Relaxed structures: BaMg3La2

A uniaxial stress strained BaMg3La2 along [110]. Positive strain is tensile. Indices refer to the conventional cell of the ordered crystal (P4/mmm). The atoms and the rest of the lattice relaxed, so that the only stress is the imposed one.

BaMg3La2 (P4/mmm), relaxed in LDA (VASP):
{"group": "P4/mmm", "cell": {"a": 3.928, "c": 12.176}, "sites": [["Ba", "1a", 0, 0, 0], ["La", "2g", 0, 0, 0.3473], ["Mg", "1d", 0.5, 0.5, 0.5], ["Mg", "2h", 0.5, 0.5, 0.1913]]}

BaMg3La2 (P4/mmm), relaxed in r2SCAN+D3(BJ)-ATM+SOC (our DFT code):
{"group": "P4/mmm", "cell": {"a": 4.042, "c": 12.471}, "sites": [["Ba", "1a", 0, 0, 0], ["La", "2g", 0, 0, 0.3488], ["Mg", "1d", 0.5, 0.5, 0.5], ["Mg", "2h", 0.5, 0.5, 0.1947]]}

BaMg3La2 (P4/mmm), relaxed in OFR2 (VASP):
{"group": "P4/mmm", "cell": {"a": 4.018, "c": 12.375}, "sites": [["Ba", "1a", 0, 0, 0], ["La", "2g", 0, 0, 0.348], ["Mg", "1d", 0.5, 0.5, 0.5], ["Mg", "2h", 0.5, 0.5, 0.1937]]}

BaMg3La2 (P4/mmm), relaxed in HSE06 (our DFT code):
{"group": "P4/mmm", "cell": {"a": 4.091, "c": 12.461}, "sites": [["Ba", "1a", 0, 0, 0], ["La", "2g", 0, 0, 0.3476], ["Mg", "1d", 0.5, 0.5, 0.5], ["Mg", "2h", 0.5, 0.5, 0.1963]]}

BaMg3La2 (P4/mmm), relaxed in HISS (our DFT code):
{"group": "P4/mmm", "cell": {"a": 4.106, "c": 12.492}, "sites": [["Ba", "1a", 0, 0, 0], ["La", "2g", 0, 0, 0.3471], ["Mg", "1d", 0.5, 0.5, 0.5], ["Mg", "2h", 0.5, 0.5, 0.1958]]}

BaMg3La2 (P4/mmm), relaxed in AM05 (SIESTA):
{"group": "P4/mmm", "cell": {"a": 4.014, "c": 12.208}, "sites": [["Ba", "1a", 0, 0, 0], ["La", "2g", 0, 0, 0.3451], ["Mg", "1d", 0.5, 0.5, 0.5], ["Mg", "2h", 0.5, 0.5, 0.1897]]}

BaMg3La2 (P4/mmm), -1.5% uniaxial strain along [110], relaxed in r2SCAN (our DFT code):
{"group": "Cmmm", "cell": {"a": 5.672, "b": 5.733, "c": 12.684}, "sites": [["Ba", "2a", 0, 0, 0], ["La", "4k", 0, 0, 0.3493], ["Mg", "2c", 0, 0.5, 0.5], ["Mg", "4l", 0, 0.5, 0.1947]]}

BaMg3La2 (P4/mmm), -1.5% uniaxial strain along [110], relaxed in PBEsol (our DFT code):
{"group": "Cmmm", "cell": {"a": 5.549, "b": 5.607, "c": 12.478}, "sites": [["Ba", "2a", 0, 0, 0], ["La", "4k", 0, 0, 0.3477], ["Mg", "2c", 0, 0.5, 0.5], ["Mg", "4l", 0, 0.5, 0.1912]]}

BaMg3La2 (P4/mmm), -1.5% uniaxial strain along [110], relaxed in LDA (VASP):
{"group": "Cmmm", "cell": {"a": 5.471, "b": 5.528, "c": 12.328}, "sites": [["Ba", "2a", 0, 0, 0], ["La", "4k", 0, 0, 0.3474], ["Mg", "2c", 0, 0.5, 0.5], ["Mg", "4l", 0, 0.5, 0.1907]]}

BaMg3La2 (P4/mmm), -1.5% uniaxial strain along [110], relaxed in r2SCAN+D3(BJ)-ATM+SOC (our DFT code):
{"group": "Cmmm", "cell": {"a": 5.63, "b": 5.689, "c": 12.614}, "sites": [["Ba", "2a", 0, 0, 0], ["La", "4k", 0, 0, 0.349], ["Mg", "2c", 0, 0.5, 0.5], ["Mg", "4l", 0, 0.5, 0.1939]]}

BaMg3La2 (P4/mmm), -1.5% uniaxial strain along [110], relaxed in OFR2 (VASP):
{"group": "Cmmm", "cell": {"a": 5.597, "b": 5.654, "c": 12.505}, "sites": [["Ba", "2a", 0, 0, 0], ["La", "4k", 0, 0, 0.3483], ["Mg", "2c", 0, 0.5, 0.5], ["Mg", "4l", 0, 0.5, 0.1932]]}

BaMg3La2 (P4/mmm), -1.5% uniaxial strain along [110], relaxed in HSE06 (our DFT code):
{"group": "Cmmm", "cell": {"a": 5.7, "b": 5.764, "c": 12.585}, "sites": [["Ba", "2a", 0, 0, 0], ["La", "4k", 0, 0, 0.348], ["Mg", "2c", 0, 0.5, 0.5], ["Mg", "4l", 0, 0.5, 0.1956]]}

BaMg3La2 (P4/mmm), -3% uniaxial strain along [110], relaxed in r2SCAN (our DFT code):
{"group": "Cmmm", "cell": {"a": 5.586, "b": 5.707, "c": 12.825}, "sites": [["Ba", "2a", 0, 0, 0], ["La", "4k", 0, 0, 0.3494], ["Mg", "2c", 0, 0.5, 0.5], ["Mg", "4l", 0, 0.5, 0.1938]]}

BaMg3La2 (P4/mmm), -3% uniaxial strain along [110], relaxed in PBEsol (our DFT code):
{"group": "Cmmm", "cell": {"a": 5.465, "b": 5.581, "c": 12.625}, "sites": [["Ba", "2a", 0, 0, 0], ["La", "4k", 0, 0, 0.3476], ["Mg", "2c", 0, 0.5, 0.5], ["Mg", "4l", 0, 0.5, 0.1905]]}

BaMg3La2 (P4/mmm), -3% uniaxial strain along [110], relaxed in LDA (VASP):
{"group": "Cmmm", "cell": {"a": 5.388, "b": 5.5, "c": 12.485}, "sites": [["Ba", "2a", 0, 0, 0], ["La", "4k", 0, 0, 0.3474], ["Mg", "2c", 0, 0.5, 0.5], ["Mg", "4l", 0, 0.5, 0.1901]]}

BaMg3La2 (P4/mmm), -3% uniaxial strain along [110], relaxed in r2SCAN+D3(BJ)-ATM+SOC (our DFT code):
{"group": "Cmmm", "cell": {"a": 5.544, "b": 5.662, "c": 12.756}, "sites": [["Ba", "2a", 0, 0, 0], ["La", "4k", 0, 0, 0.349], ["Mg", "2c", 0, 0.5, 0.5], ["Mg", "4l", 0, 0.5, 0.1931]]}

BaMg3La2 (P4/mmm), -3% uniaxial strain along [110], relaxed in OFR2 (VASP):
{"group": "Cmmm", "cell": {"a": 5.512, "b": 5.63, "c": 12.66}, "sites": [["Ba", "2a", 0, 0, 0], ["La", "4k", 0, 0, 0.3486], ["Mg", "2c", 0, 0.5, 0.5], ["Mg", "4l", 0, 0.5, 0.1927]]}

BaMg3La2 (P4/mmm), -3% uniaxial strain along [110], relaxed in HSE06 (our DFT code):
{"group": "Cmmm", "cell": {"a": 5.613, "b": 5.736, "c": 12.743}, "sites": [["Ba", "2a", 0, 0, 0], ["La", "4k", 0, 0, 0.3486], ["Mg", "2c", 0, 0.5, 0.5], ["Mg", "4l", 0, 0.5, 0.1948]]}

BaMg3La2 (P4/mmm), -4.5% uniaxial strain along [110], relaxed in r2SCAN (our DFT code):
{"group": "Cmmm", "cell": {"a": 5.5, "b": 5.682, "c": 12.974}, "sites": [["Ba", "2a", 0, 0, 0], ["La", "4k", 0, 0, 0.3494], ["Mg", "2c", 0, 0.5, 0.5], ["Mg", "4l", 0, 0.5, 0.193]]}

BaMg3La2 (P4/mmm), -4.5% uniaxial strain along [110], relaxed in PBEsol (our DFT code):
{"group": "Cmmm", "cell": {"a": 5.38, "b": 5.556, "c": 12.785}, "sites": [["Ba", "2a", 0, 0, 0], ["La", "4k", 0, 0, 0.3477], ["Mg", "2c", 0, 0.5, 0.5], ["Mg", "4l", 0, 0.5, 0.1899]]}

BaMg3La2 (P4/mmm), -4.5% uniaxial strain along [110], relaxed in LDA (VASP):
{"group": "Cmmm", "cell": {"a": 5.305, "b": 5.472, "c": 12.653}, "sites": [["Ba", "2a", 0, 0, 0], ["La", "4k", 0, 0, 0.3474], ["Mg", "2c", 0, 0.5, 0.5], ["Mg", "4l", 0, 0.5, 0.1894]]}

BaMg3La2 (P4/mmm), -4.5% uniaxial strain along [110], relaxed in r2SCAN+D3(BJ)-ATM+SOC (our DFT code):
{"group": "Cmmm", "cell": {"a": 5.459, "b": 5.637, "c": 12.906}, "sites": [["Ba", "2a", 0, 0, 0], ["La", "4k", 0, 0, 0.3491], ["Mg", "2c", 0, 0.5, 0.5], ["Mg", "4l", 0, 0.5, 0.1923]]}

BaMg3La2 (P4/mmm), -4.5% uniaxial strain along [110], relaxed in OFR2 (VASP):
{"group": "Cmmm", "cell": {"a": 5.427, "b": 5.602, "c": 12.816}, "sites": [["Ba", "2a", 0, 0, 0], ["La", "4k", 0, 0, 0.3483], ["Mg", "2c", 0, 0.5, 0.5], ["Mg", "4l", 0, 0.5, 0.1916]]}

BaMg3La2 (P4/mmm), -4.5% uniaxial strain along [110], relaxed in HSE06 (our DFT code):
{"group": "Cmmm", "cell": {"a": 5.526, "b": 5.701, "c": 12.927}, "sites": [["Ba", "2a", 0, 0, 0], ["La", "4k", 0, 0, 0.3493], ["Mg", "2c", 0, 0.5, 0.5], ["Mg", "4l", 0, 0.5, 0.1941]]}

BaMg3La2 (P4/mmm), -4.5% uniaxial strain along [110], relaxed in HISS (our DFT code):
{"group": "Cmmm", "cell": {"a": 5.547, "b": 5.727, "c": 12.945}, "sites": [["Ba", "2a", 0, 0, 0], ["La", "4k", 0, 0, 0.3491], ["Mg", "2c", 0, 0.5, 0.5], ["Mg", "4l", 0, 0.5, 0.1937]]}

BaMg3La2 (P4/mmm), -4.5% uniaxial strain along [110], relaxed in AM05 (SIESTA):
{"group": "Cmmm", "cell": {"a": 5.419, "b": 5.602, "c": 12.641}, "sites": [["Ba", "2a", 0, 0, 0], ["La", "4k", 0, 0, 0.3458], ["Mg", "2c", 0, 0.5, 0.5], ["Mg", "4l", 0, 0.5, 0.188]]}

BaMg3La2 (P4/mmm), -4.5% uniaxial strain along [110], other dimensions held, relaxed in r2SCAN (our DFT code):
{"group": "Cmmm", "cell": {"a": 5.5, "b": 5.759, "c": 12.544}, "sites": [["Ba", "2a", 0, 0, 0], ["La", "4k", 0, 0, 0.3484], ["Mg", "2c", 0, 0.5, 0.5], ["Mg", "4l", 0, 0.5, 0.1928]]}

BaMg3La2 (P4/mmm), -4.5% uniaxial strain along [110], other dimensions held, relaxed in PBEsol (our DFT code):
{"group": "Cmmm", "cell": {"a": 5.38, "b": 5.634, "c": 12.336}, "sites": [["Ba", "2a", 0, 0, 0], ["La", "4k", 0, 0, 0.3467], ["Mg", "2c", 0, 0.5, 0.5], ["Mg", "4l", 0, 0.5, 0.1894]]}

BaMg3La2 (P4/mmm), -4.5% uniaxial strain along [110], other dimensions held, relaxed in LDA (VASP):
{"group": "Cmmm", "cell": {"a": 5.305, "b": 5.555, "c": 12.18}, "sites": [["Ba", "2a", 0, 0, 0], ["La", "4k", 0, 0, 0.3463], ["Mg", "2c", 0, 0.5, 0.5], ["Mg", "4l", 0, 0.5, 0.1889]]}

BaMg3La2 (P4/mmm), -4.5% uniaxial strain along [110], other dimensions held, relaxed in r2SCAN+D3(BJ)-ATM+SOC (our DFT code):
{"group": "Cmmm", "cell": {"a": 5.459, "b": 5.716, "c": 12.471}, "sites": [["Ba", "2a", 0, 0, 0], ["La", "4k", 0, 0, 0.3481], ["Mg", "2c", 0, 0.5, 0.5], ["Mg", "4l", 0, 0.5, 0.1921]]}

BaMg3La2 (P4/mmm), -4.5% uniaxial strain along [110], other dimensions held, relaxed in OFR2 (VASP):
{"group": "Cmmm", "cell": {"a": 5.427, "b": 5.682, "c": 12.373}, "sites": [["Ba", "2a", 0, 0, 0], ["La", "4k", 0, 0, 0.3474], ["Mg", "2c", 0, 0.5, 0.5], ["Mg", "4l", 0, 0.5, 0.1914]]}

BaMg3La2 (P4/mmm), -4.5% uniaxial strain along [110], other dimensions held, relaxed in HSE06 (our DFT code):
{"group": "Cmmm", "cell": {"a": 5.526, "b": 5.786, "c": 12.459}, "sites": [["Ba", "2a", 0, 0, 0], ["La", "4k", 0, 0, 0.3476], ["Mg", "2c", 0, 0.5, 0.5], ["Mg", "4l", 0, 0.5, 0.1939]]}
